Relaxed structures: Si3N4

In Si3N4, one Si atom in 12 was replaced by Al, Sb or Ce. All runs used one cell of 28 atoms, in which the atoms and the lattice relaxed.

Ce substituting for Si in Si3N4 (P63/m), 1 in 12, relaxed in PBEsol (VASP):
28
Lattice="0 0 5.9571 7.7434 -0.1002 0 -3.9585 6.8146 0" pbc="T T T"
Ce 5.045 1.114 0.97
Si 2.045 1.562 0.97
N -0.863 2.381 0.97
N 3.451 2.516 0.97
Si 3.945 4.135 0.97
N 2.394 4.923 0.97
N -1.412 6.62 0.97
N 4.86 4.49 2.448
N 1.307 1.911 2.52
Si -0.214 2.783 2.484
N -0.034 4.519 2.496
Si 1.596 5.122 2.526
Si -1.421 5.591 2.469
N 5.387 -0.023 2.687
Si 5.327 1.078 3.948
Si 2.235 1.478 3.948
N 3.903 2.131 3.948
N -1.093 2.327 3.948
Si 4.089 3.903 3.948
N 2.446 4.5 3.948
N -1.487 6.549 3.948
N 5.387 -0.023 5.21
N 1.307 1.911 5.377
Si -0.214 2.783 5.413
N -0.034 4.519 5.401
N 4.86 4.49 5.449
Si 1.596 5.122 5.371
Si -1.421 5.591 5.428
